Relaxed structures: Au4In3Sn3

In Au4In3Sn3, every Au atom was replaced by Ni, Cu, Pd or Ag. Each began in the structure of Au4In3Sn3, and the atoms and the lattice relaxed within its symmetry.

Au4In3Sn3 (P3m1), relaxed in PBEsol (Quantum ESPRESSO):
{"group": "P3m1", "cell": {"a": 4.499, "c": 13.163}, "sites": [["Au", "1a", 0, 0, 0.0008], ["Au", "1a", 0, 0, 0.2145], ["Au", "1b", "1/3", "2/3", 0.5011], ["Au", "1b", "1/3", "2/3", 0.7128], ["In", "1a", 0, 0, 0.4309], ["In", "1a", 0, 0, 0.7866], ["In", "1b", "1/3", "2/3", 0.9261], ["Sn", "1b", "1/3", "2/3", 0.2873], ["Sn", "1c", "2/3", "1/3", 0.1002], ["Sn", "1c", "2/3", "1/3", 0.6092]]}

Ni4In3Sn3 (P3m1), relaxed in PBEsol (Quantum ESPRESSO):
{"group": "P3m1", "cell": {"a": 4.088, "c": 12.614}, "sites": [["In", "1a", 0, 0, 0.4292], ["In", "1a", 0, 0, 0.7881], ["In", "1b", "1/3", "2/3", 0.9235], ["Ni", "1a", 0, 0, 0.0116], ["Ni", "1a", 0, 0, 0.2063], ["Ni", "1b", "1/3", "2/3", 0.509], ["Ni", "1b", "1/3", "2/3", 0.7013], ["Sn", "1b", "1/3", "2/3", 0.2881], ["Sn", "1c", "2/3", "1/3", 0.1045], ["Sn", "1c", "2/3", "1/3", 0.6078]]}

Cu4In3Sn3 (P3m1), relaxed in PBEsol (Quantum ESPRESSO):
{"group": "P3m1", "cell": {"a": 4.258, "c": 12.521}, "sites": [["Cu", "1a", 0, 0, 0.0087], ["Cu", "1a", 0, 0, 0.2067], ["Cu", "1b", "1/3", "2/3", 0.5086], ["Cu", "1b", "1/3", "2/3", 0.7049], ["In", "1a", 0, 0, 0.4304], ["In", "1a", 0, 0, 0.7871], ["In", "1b", "1/3", "2/3", 0.9254], ["Sn", "1b", "1/3", "2/3", 0.2877], ["Sn", "1c", "2/3", "1/3", 0.101], ["Sn", "1c", "2/3", "1/3", 0.6092]]}

Pd4In3Sn3 (P3m1), relaxed in PBEsol (Quantum ESPRESSO):
{"group": "P3m1", "cell": {"a": 4.224, "c": 13.451}, "sites": [["In", "1a", 0, 0, 0.4246], ["In", "1a", 0, 0, 0.7928], ["In", "1b", "1/3", "2/3", 0.9198], ["Pd", "1a", 0, 0, 0.0063], ["Pd", "1a", 0, 0, 0.2103], ["Pd", "1b", "1/3", "2/3", 0.5041], ["Pd", "1b", "1/3", "2/3", 0.707], ["Sn", "1b", "1/3", "2/3", 0.2917], ["Sn", "1c", "2/3", "1/3", 0.1048], ["Sn", "1c", "2/3", "1/3", 0.6081]]}

Ag4In3Sn3 (P3m1), relaxed in PBEsol (Quantum ESPRESSO):
{"group": "P3m1", "cell": {"a": 4.457, "c": 13.364}, "sites": [["Ag", "1a", 0, 0, 0.0033], ["Ag", "1a", 0, 0, 0.2098], ["Ag", "1b", "1/3", "2/3", 0.5053], ["Ag", "1b", "1/3", "2/3", 0.7102], ["In", "1a", 0, 0, 0.4268], ["In", "1a", 0, 0, 0.7894], ["In", "1b", "1/3", "2/3", 0.9233], ["Sn", "1b", "1/3", "2/3", 0.2911], ["Sn", "1c", "2/3", "1/3", 0.1], ["Sn", "1c", "2/3", "1/3", 0.6105]]}

Cu4In3Sn3 (P3m1), held on the lattice of Au4In3Sn3, relaxed in r2SCAN (VASP):
{"group": "P3m1", "cell": {"a": 4.537, "c": 13.288}, "sites": [["Cu", "1a", 0, 0, 0.0112], ["Cu", "1a", 0, 0, 0.2064], ["Cu", "1b", "1/3", "2/3", 0.5097], ["Cu", "1b", "1/3", "2/3", 0.702], ["In", "1a", 0, 0, 0.4306], ["In", "1a", 0, 0, 0.7847], ["In", "1b", "1/3", "2/3", 0.9268], ["Sn", "1b", "1/3", "2/3", 0.2883], ["Sn", "1c", "2/3", "1/3", 0.0988], ["Sn", "1c", "2/3", "1/3", 0.6111]]}

Cu4In3Sn3 (P3m1), held on the lattice of Au4In3Sn3, relaxed in PBEsol (Quantum ESPRESSO):
{"group": "P3m1", "cell": {"a": 4.499, "c": 13.162}, "sites": [["Cu", "1a", 0, 0, 0.0101], ["Cu", "1a", 0, 0, 0.2057], ["Cu", "1b", "1/3", "2/3", 0.5095], ["Cu", "1b", "1/3", "2/3", 0.7026], ["In", "1a", 0, 0, 0.4318], ["In", "1a", 0, 0, 0.7847], ["In", "1b", "1/3", "2/3", 0.927], ["Sn", "1b", "1/3", "2/3", 0.287], ["Sn", "1c", "2/3", "1/3", 0.1004], ["Sn", "1c", "2/3", "1/3", 0.6109]]}
